Orthorhombic TmCoSn from first principles

The starting structure is Materials Project mp-1103069.

Method
VASP relaxed the atoms and the lattice in PBE, with PBE PAW potentials (Co, Sn_d, Tm_3), a 520 eV cutoff, Gaussian smearing of 0.1 eV and 6×4×2 k-points along the computed cell's own vectors. The spins are collinear and spin–orbit coupling is left out, so no moment has an orbital part. An atom's moment is the part within a sphere round it, so the atoms' moments needn't add up to the cell's. In a test, a search of spin orders like the one below ended with antiparallel spins for three in four known antiferromagnets, and with parallel ones for seven in eight ferromagnets.

Computing times, on virtual CPUs of a shared Intel Xeon server
Method | k-points | Work | Runs | Total CPU time
PBE (VASP) | 6×4×2 | 1 cell of 24 atoms, relaxed | 8 | 16 h
A total includes any relaxation, mostly from another method's geometry, and further runs for band edges, spin states, other properties or references, whose cells and meshes can differ.

The 4f electrons of Tm are frozen in the core, as in Tm³⁺, so no computed moment includes theirs. By Hund's rules the free ion has 7 μB, from spin and orbit together, and a crystal's field can lower that. The PBE formation energy is against the pure elements, each relaxed by the same method, and has no fitted corrections. In a test on known compounds, such values lay typically 0.05 eV per atom from measured enthalpies, and over 0.18 in one case of ten. It doesn't show whether the crystal is stable against other compounds.

Structure
The crystal is orthorhombic (Pnma). Its 24-atom cell in fractional coordinates:
a, b, c = 4.557, 7.146, 14.611 Å; α, β, γ = 90°, 90°, 90°
Co 0.75 0.8399 0.7788
Co 0.75 0.3399 0.9712
Co 0.25 0.1601 0.7212
Co 0.25 0.6601 0.5288
Co 0.75 0.8399 0.2788
Co 0.75 0.3399 0.4712
Co 0.25 0.1601 0.2212
Co 0.25 0.6601 0.0288
Sn 0.75 0.2044 0.8039
Sn 0.75 0.7044 0.9461
Sn 0.25 0.7956 0.6961
Sn 0.25 0.2956 0.5539
Sn 0.75 0.2044 0.3039
Sn 0.75 0.7044 0.4461
Sn 0.25 0.7956 0.1961
Sn 0.25 0.2956 0.0539
Tm 0.75 0.0217 0.6014
Tm 0.75 0.5217 0.6486
Tm 0.25 0.9783 0.8986
Tm 0.25 0.4783 0.8514
Tm 0.75 0.0217 0.1014
Tm 0.75 0.5217 0.1486
Tm 0.25 0.9783 0.3986
Tm 0.25 0.4783 0.3514

Spin moments in μB, without the 4f electrons of Tm, in the same order of atoms:
PBE: 0.36 0.36 0.43 −0.43 −0.36 −0.36 −0.43 0.43 0.00 0.00 0.00 0.00 0.00 0.00 0.00 0.00 0.00 0.00 −0.04 −0.04 0.00 0.00 0.04 0.04

Results
Property | Method and value
Net spin moment of the 24-atom cell, without the 4f electrons of Tm | PBE gives 0.00 μB
Formation energy | PBE gives −0.484 eV/atom
Volume | PBE gives 19.83 Å³ per atom

In PBE the state given has antiparallel spins that cancel, and no gap or one of under 0.1 eV. Its spins started with sizes of 2.5 μB on Co. The cell was doubled to hold this order. The crystal was first relaxed from a start with parallel spins, and two other patterns of signs were then tried at that geometry. The lower lay 2 meV per atom of Co below the first state, so it was relaxed in its turn and is the one given. The first had parallel spins, with a net moment of 1.59 μB for this cell. So small a difference leaves the true order open. The relaxation kept the symmetry of the atoms and their starting spins. Any distortions of under 0.02 Å were then averaged out.